Relaxed structures from a DFT study of Si on Se's site in CdSe (P63mc)

They can include metastable forms and reference structures, such as a clean host or a free molecule. Learned potentials proposed many of the starting structures, and made any amorphous part.

A periodic cell (Cd24Se23Si, charge -2), relaxed in r2SCAN+rVV10:
48
Lattice="8.6326 0 -7.0431 -4.3163 7.476 -7.0431 4.3163 7.476 7.0431" pbc="T T T"
Cd 4.333 5.053 -10.573
Cd 6.325 8.841 -10.535
Se 4.321 4.991 -7.91
Se 2.096 8.725 -7.869
Se 6.486 8.7 -7.847
Cd 4.291 9.972 -7.084
Cd 4.332 2.482 -7.043
Cd 2.153 6.238 -7.039
Cd 6.494 6.213 -6.972
Cd -2.189 6.281 -7.03
Cd -0.07 9.937 -6.978
Cd 8.619 9.988 -7.025
Cd 8.611 2.519 -6.852
Se 4.303 2.476 -4.405
Si 8.627 2.481 -4.384
Se 2.197 6.228 -4.389
Se -2.136 6.276 -4.395
Se 4.321 9.968 -4.407
Se 8.636 10.018 -4.38
Se 6.511 6.237 -4.336
Se 0.012 9.949 -4.34
Se 6.438 13.715 -4.335
Cd 0 5.016 -3.561
Cd 6.617 1.351 -3.524
Cd 8.689 4.811 -3.545
Cd 4.357 4.956 -3.523
Cd 2.177 8.728 -3.524
Cd 6.48 8.733 -3.536
Cd 4.3 12.449 -3.522
Se 2.111 1.265 -0.924
Se -0.026 4.982 -0.935
Se 4.291 4.964 -0.861
Se 2.143 8.715 -0.869
Se 6.463 8.719 -0.876
Se 10.791 8.726 -0.911
Se -0.028 12.484 -0.866
Se 4.29 12.471 -0.865
Se 8.63 5.015 -0.842
Cd 2.108 6.2 0.006
Cd 6.457 6.212 0.012
Cd 4.303 9.97 -0.011
Cd 10.762 6.27 0.068
Se 2.147 6.285 2.643
Se 4.314 9.989 2.624
Se 6.447 6.222 2.659
Cd 4.267 4.981 3.512
Cd 6.473 8.731 3.494
Cd 2.16 8.751 3.516

A periodic cell (Cd24Se23Si), relaxed in r2SCAN+rVV10:
48
Lattice="8.6326 0 -7.0431 -4.3163 7.476 -7.0431 4.3163 7.476 7.0431" pbc="T T T"
Cd 4.188 5.157 -10.62
Se 4.291 4.972 -7.969
Se 2.232 8.749 -7.986
Se 6.467 8.701 -7.836
Cd 2.155 6.257 -7.117
Cd 4.331 2.504 -7.034
Cd 8.569 2.534 -6.994
Cd 6.452 6.192 -7.035
Cd 0.049 9.898 -7.025
Cd 6.489 13.687 -6.982
Cd 4.314 9.911 -6.871
Si 9.271 2.888 -4.605
Se -2.218 6.271 -4.464
Se 2.204 6.303 -4.467
Se 4.411 2.478 -4.402
Se 6.381 6.293 -4.38
Se 0.213 9.742 -4.381
Se 8.587 10.092 -4.416
Se 6.484 14.133 -4.365
Se 4.396 10.106 -4.242
Cd 0.003 5.095 -3.731
Cd 6.895 1.859 -3.553
Cd 4.352 12.692 -3.568
Cd 2.254 1.235 -3.512
Cd 4.24 4.96 -3.54
Cd -2.122 8.749 -3.461
Cd -0.125 12.196 -3.537
Cd 6.52 8.747 -3.449
Cd 10.843 9.384 -3.398
Cd 2.355 8.69 -3.333
Cd 7.934 4.609 -3.109
Se -0.159 4.942 -1.11
Se 2.157 1.295 -0.911
Se 4.28 4.932 -0.871
Se 10.786 8.691 -0.921
Se -0.035 12.432 -0.898
Se 4.289 12.488 -0.91
Se 6.493 8.694 -0.82
Se 2.167 8.532 -0.69
Se 8.564 4.983 -0.612
Cd 4.303 9.974 -0.097
Cd 2.116 13.76 -0.069
Cd 1.989 5.939 0.002
Cd 0.024 9.934 -0.031
Cd 6.352 6.231 0.124
Se 1.685 5.109 2.56
Se 4.45 10.013 2.556
Se 6.292 6.207 2.748

A periodic cell (Cd24Se23Si, atomic moments summing to 1 μB), relaxed in r2SCAN+rVV10:
48
Lattice="8.6326 0 -7.0431 -4.3163 7.476 -7.0431 4.3163 7.476 7.0431" pbc="T T T"
Se 6.467 8.715 -8.012
Se 4.325 4.983 -7.926
Se 2.189 8.726 -7.884
Cd 6.483 6.242 -7.053
Cd 8.604 9.959 -7.077
Cd 4.339 2.494 -7.047
Cd 2.171 6.22 -7.031
Cd 0.023 9.978 -7.036
Cd 4.36 9.986 -7.033
Se 4.314 2.521 -4.401
Si 8.635 2.526 -4.374
Se -2.121 6.158 -4.401
Se 2.137 6.232 -4.384
Se 6.446 6.294 -4.407
Se 0.007 9.971 -4.396
Se 4.311 9.995 -4.39
Se 8.627 9.971 -4.42
Se 6.49 13.769 -4.384
Cd -2.203 8.687 -3.676
Cd 6.469 1.318 -3.478
Cd 0.023 4.934 -3.468
Cd 8.504 4.9 -3.482
Cd 4.318 5.024 -3.519
Cd 2.165 8.724 -3.51
Cd 6.469 8.761 -3.498
Cd 4.329 12.491 -3.534
Cd 8.628 12.461 -3.533
Se 2.227 1.205 -0.913
Se 4.302 4.992 -0.873
Se 2.151 8.704 -0.865
Se 6.487 8.721 -0.858
Se 10.82 8.735 -0.887
Se -0.004 12.465 -0.87
Se 4.34 12.453 -0.89
Se -0.001 4.91 -0.82
Se 8.63 5.014 -0.832
Cd 2.132 6.212 0.035
Cd 6.455 6.226 0.02
Cd 10.795 6.253 0.012
Cd 4.314 9.965 -0.018
Cd 2.177 13.676 -0.002
Cd 0.083 2.371 0.068
Se 4.319 9.94 2.633
Se 2.081 6.195 2.68
Se 6.453 6.216 2.66
Cd 4.268 4.993 3.523
Cd 2.148 8.703 3.495
Cd 6.479 8.709 3.49

A periodic cell (Cd24Se23Si, charge +2), relaxed in r2SCAN+rVV10:
48
Lattice="8.6326 0 -7.0431 -4.3163 7.476 -7.0431 4.3163 7.476 7.0431" pbc="T T T"
Se 2.36 8.652 -8.166
Se 4.239 4.879 -7.893
Se 6.402 8.712 -7.846
Cd 0.048 9.533 -7.53
Cd 2.161 6.233 -7.042
Cd 8.531 9.994 -6.958
Cd 4.249 10.076 -6.984
Cd 6.309 6.201 -6.94
Cd 8.599 2.617 -6.29
Se -0.082 10.018 -4.601
Se -2.234 6.134 -4.369
Se 2.029 6.306 -4.362
Se 4.409 10.072 -4.364
Se 6.472 13.954 -4.437
Se 6.396 6.118 -4.287
Se 8.602 9.947 -4.322
Se 4.348 2.441 -4.234
Cd 6.93 1.638 -3.854
Cd 8.348 4.304 -3.744
Cd 2.307 8.783 -3.556
Cd -0.053 4.896 -3.466
Cd 4.143 4.957 -3.525
Cd 8.443 12.492 -3.496
Cd 4.399 12.604 -3.477
Cd 6.477 8.627 -3.445
Cd 0.098 12.496 -3.36
Cd -1.785 8.445 -3.328
Cd 10.811 9.175 -3.186
Se 8.527 4.953 -1.091
Se 2.095 8.903 -0.926
Se 1.928 1.201 -0.81
Se -0.178 4.902 -0.799
Se 6.441 8.608 -0.809
Se -0.108 12.468 -0.789
Se 4.299 12.482 -0.845
Se 4.007 4.817 -0.633
Se 10.88 8.805 -0.629
Cd 1.802 6.484 -0.155
Cd 6.364 6.074 -0.037
Cd 10.611 6.22 -0.034
Cd 4.353 9.983 -0.009
Cd 2.117 13.673 0.014
Cd 8.568 9.892 0.142
Si 2.472 3.877 1.255
Se 2.025 5.832 2.579
Se 6.475 6.176 2.613
Se 4.348 9.9 2.639
Cd 6.469 8.625 3.596

A periodic cell (Cd24Se23Si, charge +2, atomic moments summing to 0.9 μB), relaxed in r2SCAN+rVV10:
48
Lattice="8.6326 0 -7.0431 -4.3163 7.476 -7.0431 4.3163 7.476 7.0431" pbc="T T T"
Cd 1.834 8.509 -10.435
Se 4.271 4.954 -7.938
Se 2.236 8.709 -7.914
Se 6.457 8.745 -7.938
Cd 6.412 6.236 -7.13
Cd 2.139 6.202 -7.04
Cd 0.058 9.928 -7.031
Cd 4.355 9.962 -6.974
Si 9.556 3.355 -4.596
Se 6.301 6.363 -4.482
Se 6.464 13.682 -4.477
Se 4.334 2.536 -4.411
Se 2.145 6.2 -4.409
Se -2.261 6.313 -4.418
Se 0.207 9.855 -4.402
Se 4.321 10.008 -4.352
Se 8.618 9.951 -4.404
Cd -0.073 5.034 -3.662
Cd 2.153 1.329 -3.477
Cd 4.273 5 -3.478
Cd -2.019 8.759 -3.512
Cd 6.459 8.793 -3.451
Cd 0.104 12.303 -3.483
Cd 4.27 12.496 -3.53
Cd 8.591 12.464 -3.518
Cd 2.305 8.613 -3.401
Cd 10.805 9.15 -3.312
Cd 8.09 5.104 -3.192
Se -0.11 4.988 -1.007
Se 2.189 1.255 -0.851
Se -0.012 12.412 -0.872
Se 4.284 12.484 -0.887
Se 4.321 4.942 -0.849
Se 2.166 8.643 -0.767
Se 6.475 8.711 -0.841
Se 10.851 8.736 -0.755
Se 8.539 5.012 -0.687
Cd 2.087 6.114 -0.127
Cd 10.802 6.191 -0.085
Cd 4.312 9.989 -0.067
Cd 0.076 2.564 -0.002
Cd 0.006 9.924 -0.012
Cd 8.616 9.964 -0.007
Cd 2.12 13.704 -0.015
Cd 6.358 6.279 0.127
Se 1.946 5.447 2.542
Se 4.327 9.972 2.591
Se 6.408 6.305 2.735

A periodic cell (Cd24Se23Si, charge +4), relaxed in r2SCAN+rVV10:
48
Lattice="8.6326 0 -7.0431 -4.3163 7.476 -7.0431 4.3163 7.476 7.0431" pbc="T T T"
Cd 1.707 8.35 -10.394
Se 4.249 4.871 -7.856
Se 2.397 8.564 -7.919
Se 6.486 8.673 -7.844
Cd 0.175 9.581 -7.237
Cd 4.407 10.082 -7.128
Cd 2.147 6.093 -6.925
Cd 6.264 6.203 -6.912
Cd 8.572 9.969 -6.906
Se 4.315 10.014 -4.504
Se -0.158 10.111 -4.525
Se 4.329 2.502 -4.372
Se -2.299 6.165 -4.418
Se 6.491 13.565 -4.412
Se 2.048 6.225 -4.287
Se 6.243 6.179 -4.277
Se 8.595 9.813 -4.299
Cd -0.139 4.926 -3.576
Cd 2.275 8.73 -3.618
Cd 6.339 8.708 -3.464
Cd 4.325 12.41 -3.452
Cd 8.567 5.594 -3.388
Cd 8.588 12.319 -3.419
Cd 4.114 4.897 -3.343
Cd -1.713 8.376 -3.299
Cd 10.816 8.878 -3.341
Cd 0.143 12.54 -3.285
Se 2.118 9.016 -1.012
Se 2.217 1.081 -0.932
Se -0.177 5.114 -0.905
Se 8.506 5.075 -0.875
Se 6.433 8.625 -0.836
Se -0.145 12.43 -0.754
Se 4.299 12.462 -0.837
Se 10.906 8.775 -0.723
Se 3.996 4.819 -0.536
Cd 0.216 2.613 -0.334
Cd 1.866 6.602 -0.287
Cd 10.68 6.274 0.025
Cd 8.605 9.867 0.003
Cd 4.367 9.986 0.013
Cd 2.088 13.564 -0.002
Cd 6.292 6.182 0.093
Si 2.432 3.938 1.244
Se 2.22 6.094 2.468
Se 6.503 6.19 2.688
Se 4.311 9.912 2.652
Cd 6.483 8.694 3.458

A periodic cell (Cd24Se23Si, charge -1, atomic moments summing to 0.5 μB), relaxed in r2SCAN+rVV10:
48
Lattice="8.6326 0 -7.0431 -4.3163 7.476 -7.0431 4.3163 7.476 7.0431" pbc="T T T"
Cd 6.247 8.621 -10.594
Cd 2.377 8.775 -10.395
Se 4.327 4.971 -7.939
Se 6.469 8.71 -7.914
Se 2.14 8.725 -7.775
Cd 4.389 2.481 -7.03
Cd 2.178 6.2 -7.02
Cd 6.478 6.225 -7.02
Cd -0.059 9.957 -6.98
Cd 4.338 9.998 -7.022
Se 4.44 2.457 -4.385
Si 8.637 2.525 -4.44
Se -2.14 6.147 -4.446
Se 2.182 6.219 -4.381
Se 6.422 6.294 -4.378
Se 4.292 9.992 -4.368
Se 8.638 9.955 -4.416
Se 6.475 13.756 -4.37
Se -0.111 9.919 -4.341
Cd 8.508 4.876 -3.568
Cd 0.022 4.952 -3.558
Cd 8.62 12.45 -3.557
Cd 4.328 4.946 -3.504
Cd 2.109 8.735 -3.547
Cd 6.463 8.766 -3.496
Cd 4.322 12.491 -3.535
Se 2.177 1.238 -0.966
Se -0.014 5.003 -0.935
Se 4.3 4.973 -0.851
Se 8.645 5.012 -0.871
Se 2.161 8.721 -0.89
Se 6.511 8.725 -0.85
Se 10.867 8.755 -0.898
Se -0.021 12.47 -0.887
Se 4.326 12.466 -0.885
Cd 2.12 6.225 0.008
Cd 6.474 6.211 0.004
Cd 10.785 6.281 0.02
Cd -0.007 9.97 -0.028
Cd 4.325 9.968 -0.029
Cd 2.15 13.724 -0.043
Cd 0.103 2.534 0.109
Se 6.44 6.203 2.65
Se 4.35 9.93 2.613
Se 2.087 6.221 2.653
Cd 6.555 8.722 3.444
Cd 4.246 4.966 3.498
Cd 2.174 8.709 3.507

A periodic cell (Cd24Se23Si, charge +1, atomic moments summing to 0.5 μB), relaxed in r2SCAN+rVV10:
48
Lattice="8.6326 0 -7.0431 -4.3163 7.476 -7.0431 4.3163 7.476 7.0431" pbc="T T T"
Se 4.281 4.976 -7.972
Se 2.249 8.736 -7.993
Se 6.429 8.744 -7.943
Cd 2.147 6.245 -7.102
Cd 6.41 6.245 -7.067
Cd 0.092 9.928 -7.057
Cd 4.319 2.525 -7.012
Cd 6.464 13.686 -6.984
Cd 4.295 9.927 -6.86
Si 9.289 2.944 -4.594
Se -2.232 6.199 -4.453
Se 2.158 6.306 -4.45
Se 4.413 2.499 -4.383
Se 6.347 6.32 -4.412
Se 0.221 9.783 -4.412
Se 8.568 10.063 -4.42
Se 6.476 14.137 -4.372
Se 4.378 10.107 -4.243
Cd 0.007 5.055 -3.658
Cd 8.451 12.6 -3.574
Cd 4.358 12.693 -3.563
Cd 2.249 1.238 -3.536
Cd 6.871 1.848 -3.539
Cd 4.216 4.985 -3.548
Cd -2.002 8.644 -3.549
Cd -0.085 12.221 -3.51
Cd 6.495 8.756 -3.425
Cd 10.816 9.389 -3.358
Cd 2.348 8.685 -3.322
Cd 7.903 4.679 -3.127
Se -0.154 4.929 -1.011
Se 2.242 1.229 -0.915
Se 4.289 4.949 -0.88
Se 10.804 8.719 -0.858
Se -0.054 12.436 -0.883
Se 4.302 12.469 -0.912
Se 6.495 8.704 -0.803
Se 2.15 8.55 -0.684
Se 8.55 4.982 -0.637
Cd 0.074 2.452 -0.083
Cd 4.3 9.97 -0.081
Cd 2.128 13.692 -0.059
Cd 2.028 5.97 -0.004
Cd -0.006 9.933 -0.037
Cd 6.357 6.245 0.123
Se 1.684 5.109 2.588
Se 4.426 9.998 2.581
Se 6.306 6.211 2.744

A periodic cell (Cd24Se23Si, charge +1, atomic moments summing to 1.5 μB), relaxed in r2SCAN+rVV10:
48
Lattice="8.6326 0 -7.0431 -4.3163 7.476 -7.0431 4.3163 7.476 7.0431" pbc="T T T"
Cd 2.128 8.694 -10.54
Se 4.308 4.97 -7.922
Se 2.169 8.715 -7.908
Se 6.465 8.731 -7.913
Cd 6.451 6.224 -7.06
Cd 4.307 2.488 -7.031
Cd 2.161 6.213 -7.033
Cd 4.313 9.969 -7.005
Se 4.322 2.49 -4.387
Si 8.628 2.475 -4.4
Se -2.165 6.229 -4.389
Se 2.15 6.228 -4.392
Se 6.471 6.223 -4.415
Se -0.001 9.981 -4.407
Se 4.311 9.973 -4.377
Se 8.625 9.956 -4.396
Se 6.479 13.704 -4.413
Cd 0.001 4.966 -3.526
Cd 4.311 4.991 -3.517
Cd 8.64 5.042 -3.51
Cd -2.114 8.706 -3.498
Cd 2.152 8.716 -3.515
Cd 6.471 8.719 -3.506
Cd 8.627 12.447 -3.521
Cd 0.021 12.462 -3.501
Cd 4.313 12.466 -3.506
Se 2.164 1.241 -0.861
Se -0.003 4.99 -0.867
Se 4.316 4.982 -0.879
Se 8.63 4.971 -0.882
Se 2.151 8.723 -0.876
Se 6.476 8.714 -0.869
Se 10.784 8.721 -0.874
Se 0.006 12.459 -0.868
Se 4.32 12.458 -0.869
Cd -0.003 2.494 -0.047
Cd 4.322 2.499 -0.008
Cd 2.164 6.235 -0.013
Cd 6.465 6.225 -0.002
Cd 10.793 6.222 -0.016
Cd 0.005 9.972 0.004
Cd 4.315 9.962 -0.011
Cd 2.164 13.695 0.007
Se 2.182 6.215 2.635
Se 6.481 6.229 2.642
Se 4.318 9.954 2.639
Cd 2.153 8.72 3.51
Cd 6.467 8.714 3.528

A periodic cell (Cd24Se23Si, charge +3, atomic moments summing to 0.5 μB), relaxed in r2SCAN+rVV10:
48
Lattice="8.6326 0 -7.0431 -4.3163 7.476 -7.0431 4.3163 7.476 7.0431" pbc="T T T"
Cd 1.686 8.441 -10.454
Cd 6.336 8.551 -10.288
Se 2.28 8.673 -7.962
Se 4.283 4.954 -7.924
Se 6.493 8.726 -7.75
Cd 2.134 6.181 -7.065
Cd 6.42 6.171 -7.072
Cd 4.336 9.999 -7.016
Cd 8.672 9.979 -6.956
Se -0.155 9.981 -4.584
Se 6.47 13.635 -4.463
Se 4.284 2.551 -4.443
Se -2.249 6.242 -4.393
Se 2.096 6.212 -4.435
Se 6.317 6.311 -4.445
Se 4.152 10.027 -4.397
Se 8.577 9.889 -4.327
Cd -0.056 4.985 -3.595
Cd 4.24 5.003 -3.49
Cd 6.3 8.797 -3.502
Cd 8.585 12.411 -3.497
Cd 4.279 12.497 -3.507
Cd 2.201 8.588 -3.441
Cd 0.205 12.405 -3.396
Cd 8.394 5.511 -3.252
Cd 10.804 9.263 -3.18
Se 2.284 1.124 -1.019
Se -0.083 4.958 -0.95
Se 4.296 4.984 -0.876
Se 6.506 8.715 -0.887
Se 4.299 12.444 -0.887
Se 8.62 5.029 -0.773
Se 2.128 8.707 -0.839
Se -0.004 12.431 -0.825
Se 10.999 8.831 -0.64
Cd 4.412 2.451 -0.248
Cd 2.078 6.188 -0.164
Cd 10.818 6.278 -0.057
Cd 4.331 9.951 -0.091
Cd 0.362 2.558 0.013
Cd 6.406 6.256 0.005
Cd 8.665 9.95 -0.036
Cd 2.165 13.667 0.017
Si 1.865 3.179 2.191
Se 2.063 5.494 2.519
Se 6.461 6.263 2.618
Se 4.269 9.969 2.56
Cd 6.423 8.764 3.411

A periodic cell (Cd24Se23Si, charge +4), relaxed in r2SCAN+rVV10:
48
Lattice="8.6326 0 -7.0431 -4.3163 7.476 -7.0431 4.3163 7.476 7.0431" pbc="T T T"
Si 4.354 7.126 -12.891
Cd 1.665 8.503 -10.355
Cd 4.397 4.836 -10.343
Se 6.566 8.8 -7.913
Se 4.36 5.078 -7.803
Se 2.08 8.704 -7.847
Cd -1.705 6.247 -7.318
Cd 4.317 9.827 -7.105
Cd 4.256 2.575 -7.042
Cd 6.513 6.32 -7.003
Cd 2.195 6.25 -6.917
Cd 8.666 10.073 -6.92
Se -2.249 6.259 -4.553
Se 4.375 9.961 -4.489
Se 6.69 13.742 -4.501
Se 4.354 2.646 -4.41
Se 6.372 6.301 -4.397
Se 2.097 6.35 -4.313
Se 8.614 9.953 -4.322
Se 0.108 10.189 -4.274
Cd 4.337 12.369 -3.592
Cd 2.235 1.378 -3.517
Cd 0.077 4.959 -3.47
Cd 4.248 5.095 -3.411
Cd 8.574 5.567 -3.356
Cd -1.587 8.505 -3.372
Cd 2.247 8.841 -3.445
Cd 6.438 8.752 -3.431
Se 4.582 12.305 -0.973
Se 8.367 4.846 -0.882
Se 10.675 8.702 -0.873
Se 2.305 1.305 -0.835
Se -0.03 4.997 -0.833
Se 4.263 5.077 -0.803
Se 6.487 8.717 -0.815
Se 2.114 8.799 -0.818
Cd -0.014 2.429 -0.544
Se 0.015 12.741 -0.525
Cd 10.381 6.201 -0.152
Cd 2.11 6.299 0.014
Cd 4.378 2.663 0.134
Cd 4.317 9.874 0.086
Cd 6.364 6.294 0.152
Se 2.209 6.202 2.679
Se 4.311 9.979 2.725
Se 6.567 6.32 2.785
Cd 2.149 8.707 3.496
Cd 4.388 5.182 3.724

A periodic cell (Cd24Se23Si, charge +4), relaxed in r2SCAN+rVV10:
48
Lattice="8.6326 0 -7.0431 -4.3163 7.476 -7.0431 4.3163 7.476 7.0431" pbc="T T T"
Cd 1.672 8.377 -10.394
Se 2.331 8.559 -7.915
Se 6.502 8.573 -7.856
Se 4.32 4.891 -7.814
Cd 0.189 9.644 -7.069
Cd 4.41 9.946 -7.088
Cd 8.493 10.029 -6.961
Cd 6.359 13.632 -6.977
Cd 2.192 6.103 -6.873
Cd 6.418 6.115 -6.882
Se 4.303 9.972 -4.476
Se 4.292 2.497 -4.398
Se -2.209 6.069 -4.369
Se 8.478 9.901 -4.356
Se -0.114 10.04 -4.45
Se 6.507 13.587 -4.379
Se 6.311 6.15 -4.261
Se 2.101 6.261 -4.232
Cd 10.67 8.751 -3.65
Cd 2.145 8.831 -3.627
Cd -0.02 4.916 -3.49
Cd 6.32 8.675 -3.452
Cd 4.163 4.899 -3.358
Cd 4.362 12.364 -3.431
Cd 8.609 12.353 -3.378
Cd 0.042 12.491 -3.379
Cd 8.611 5.55 -3.324
Cd -1.693 8.338 -3.324
Se 10.587 8.564 -0.995
Se 2.119 9.146 -0.984
Cd -0.115 2.27 -0.86
Se 2.209 1.143 -0.843
Se 8.507 4.948 -0.841
Se 6.353 8.604 -0.819
Se -0.102 12.488 -0.809
Se 4.345 12.475 -0.804
Se 0.063 4.925 -0.717
Se 4.036 4.857 -0.611
Cd 2.041 6.734 -0.361
Cd 8.508 9.874 -0.015
Cd 2.127 13.581 0.029
Cd 6.365 6.173 0.14
Cd 4.374 10.03 0.125
Si 2.168 4.049 0.895
Se 2.18 6.109 2.415
Se 6.507 6.126 2.732
Se 4.319 9.871 2.782
Cd 6.53 8.61 3.522

A periodic cell (Cd24Se23Si, charge +3, atomic moments summing to 0.5 μB), relaxed in r2SCAN+rVV10:
48
Lattice="8.6326 0 -7.0431 -4.3163 7.476 -7.0431 4.3163 7.476 7.0431" pbc="T T T"
Se 2.138 8.86 -8.225
Se 4.366 5.031 -7.855
Se 6.465 8.842 -7.883
Cd 2.135 6.213 -7.206
Cd 6.525 13.293 -7.167
Cd -2.133 6.236 -7.016
Cd 6.478 6.346 -7.031
Cd 4.246 9.957 -6.96
Cd 4.381 2.587 -6.925
Cd 8.696 9.913 -6.912
Cd 7.019 0.765 -5.038
Se 2.027 6.355 -4.557
Se 6.486 13.282 -4.485
Se -2.231 6.256 -4.387
Se 6.379 6.368 -4.404
Se 4.342 9.927 -4.355
Se 0.139 10.015 -4.447
Se 8.763 9.861 -4.276
Se 4.488 2.645 -4.157
Cd -0.026 5.005 -3.594
Cd 4.154 5.292 -3.507
Cd 4.163 12.404 -3.484
Cd 2.294 1.214 -3.372
Cd 8.267 4.929 -3.372
Cd 2.222 8.73 -3.395
Cd 6.528 8.811 -3.381
Cd 8.713 12.334 -3.422
Cd -1.624 8.523 -3.336
Si 6.677 2.521 -3.221
Se -0.002 5.131 -0.914
Se 4.296 5.11 -0.879
Se 0.147 12.351 -0.889
Se 4.292 12.436 -0.858
Cd 0.013 2.583 -0.758
Se 8.504 4.966 -0.785
Se 2.208 8.684 -0.765
Se 2.236 1.278 -0.738
Se 6.541 8.85 -0.735
Se 10.81 8.583 -0.649
Cd 4.37 2.648 -0.028
Cd 6.414 6.363 0.058
Cd 4.32 9.977 0.143
Cd 2.16 6.221 0.175
Se 6.432 6.29 2.683
Se 1.963 5.953 2.796
Se 4.371 9.89 2.837
Cd 4.302 4.989 3.541
Cd 2.211 8.473 3.497

A periodic cell (Cd24Se23Si, charge +3, atomic moments summing to 0.5 μB), relaxed in r2SCAN+rVV10:
48
Lattice="8.6326 0 -7.0431 -4.3163 7.476 -7.0431 4.3163 7.476 7.0431" pbc="T T T"
Cd 4.343 4.989 -10.546
Cd 2.359 8.533 -10.45
Se 4.27 5.112 -7.928
Se 2.13 8.778 -7.918
Se 6.452 8.698 -7.837
Cd 6.475 6.174 -7.013
Cd 2.107 6.302 -7.007
Cd 4.297 9.953 -7.05
Cd 6.454 13.677 -6.955
Cd 8.57 9.961 -6.876
Si 6.627 2.647 -5.478
Se 4.366 2.579 -4.64
Se -2.184 6.242 -4.425
Se 6.429 6.223 -4.396
Se 2.178 6.334 -4.385
Se 0.023 10.028 -4.402
Se 4.29 9.996 -4.431
Se 6.454 13.611 -4.345
Se 8.604 9.931 -4.223
Cd 4.261 5.021 -3.497
Cd 0.038 5.111 -3.549
Cd 6.353 8.71 -3.516
Cd 8.656 5.445 -3.409
Cd 2.193 8.796 -3.438
Cd 0.063 12.438 -3.364
Cd 4.326 12.385 -3.38
Cd -1.718 8.508 -3.312
Se 2.288 1.138 -0.94
Cd 0.133 2.498 -0.933
Se 4.28 4.973 -0.889
Se 8.662 4.959 -0.88
Se 0.034 5.066 -0.872
Se 6.239 8.565 -0.876
Se 2.073 8.774 -0.797
Se -0.048 12.436 -0.763
Se 4.343 12.395 -0.767
Se 10.687 8.85 -0.537
Cd 8.176 10.116 -0.327
Cd 4.293 2.543 0.016
Cd 6.471 6.093 0.029
Cd 2.207 6.288 0.012
Cd 2.158 13.617 -0.021
Cd 4.223 9.937 0.154
Se 6.519 6.103 2.652
Se 2.277 6.233 2.683
Se 4.455 9.989 2.846
Cd 2.206 8.754 3.379
Cd 6.629 8.544 3.451

A periodic cell (Cd24Se23Si, charge +2), relaxed in r2SCAN+rVV10:
48
Lattice="8.6326 0 -7.0431 -4.3163 7.476 -7.0431 4.3163 7.476 7.0431" pbc="T T T"
Cd 1.949 8.31 -10.251
Se 6.407 8.897 -8.074
Se 4.353 4.918 -7.97
Se 2.165 8.704 -7.759
Cd 6.47 6.363 -7.387
Cd 2.216 6.135 -7.081
Cd -2.152 6.301 -7.13
Cd 6.649 13.799 -7.05
Cd 8.319 2.888 -6.999
Cd 4.303 10.003 -6.916
Si 7.264 3.733 -4.798
Se 6.551 6.082 -4.732
Se 5.086 2.747 -4.528
Se -2.179 6.149 -4.497
Se 2.188 6.165 -4.468
Se 8.697 9.873 -4.517
Se 0.161 10.005 -4.47
Se 6.556 13.581 -4.418
Se 4.466 9.78 -4.315
Cd 0.021 4.867 -3.745
Cd 4.352 5.167 -3.462
Cd -1.63 8.446 -3.508
Cd 2.232 8.628 -3.528
Cd 6.69 8.581 -3.495
Cd 4.386 12.301 -3.54
Cd 8.685 12.308 -3.528
Cd 8.777 4.515 -2.98
Se 0.05 5.205 -1.16
Se 10.906 8.689 -1.077
Se 4.351 5.015 -0.863
Se 2.189 8.675 -0.896
Se 6.56 8.714 -0.879
Se 0.059 12.449 -0.918
Se 4.32 12.497 -0.91
Se 1.939 1.427 -0.626
Se 8.694 5.07 -0.494
Cd 4.35 9.969 -0.167
Cd 4.267 2.51 -0.069
Cd 8.786 9.88 -0.126
Cd 0.031 9.95 -0.105
Cd 2.153 6.204 0.05
Cd 6.431 6.292 0.097
Se 4.338 9.854 2.492
Se 2.029 5.976 2.684
Se 6.572 6.244 2.736
Cd 2.171 8.53 3.332
Cd 4.333 5.009 3.494
Cd 6.028 8.504 3.884

A periodic cell (Cd24Se23Si, charge +2), relaxed in r2SCAN+rVV10:
48
Lattice="8.6326 0 -7.0431 -4.3163 7.476 -7.0431 4.3163 7.476 7.0431" pbc="T T T"
Si 5.288 8.56 -11.841
Cd 2.743 8.57 -11.052
Se 2.114 8.728 -8.279
Se 4.246 4.978 -7.88
Se 6.494 8.765 -7.821
Cd 6.389 6.244 -7.095
Cd 2.133 6.376 -7.135
Cd 4.175 9.808 -7.077
Cd 0.093 9.883 -6.989
Cd 6.418 13.559 -6.954
Cd 8.652 9.909 -6.892
Se 2.208 6.277 -4.474
Se 4.72 2.475 -4.444
Se -2.478 6.316 -4.407
Se 6.421 6.266 -4.439
Se 4.419 9.954 -4.44
Se 0.565 10.152 -4.41
Se 6.314 13.542 -4.358
Se 8.703 9.897 -4.289
Cd 4.308 4.931 -3.566
Cd -0.057 5.338 -3.601
Cd 6.495 8.731 -3.441
Cd 4.176 12.358 -3.419
Cd 8.448 12.357 -3.449
Cd 8.592 5.489 -3.324
Cd 2.449 8.643 -3.337
Cd -1.636 9.452 -3.247
Cd -0.161 2.527 -0.987
Se -0.065 5.096 -0.962
Se 4.279 4.861 -0.931
Se 10.675 8.536 -0.95
Se -0.114 12.341 -0.896
Se 8.56 4.885 -0.838
Se 6.444 8.684 -0.772
Se 4.292 12.45 -0.784
Se 2.199 8.706 -0.732
Cd 2.186 6.159 -0.085
Se 1.889 1.268 0.017
Cd 6.39 6.139 0.009
Cd 8.648 9.97 -0.03
Cd 2.037 13.489 -0.035
Cd 4.326 9.978 0.146
Se 2.181 6.104 2.559
Se 6.504 6.34 2.672
Cd 6.712 8.898 2.887
Se 4.385 10.111 2.877
Cd 2.229 8.588 3.431
Cd 4.386 5.095 3.55
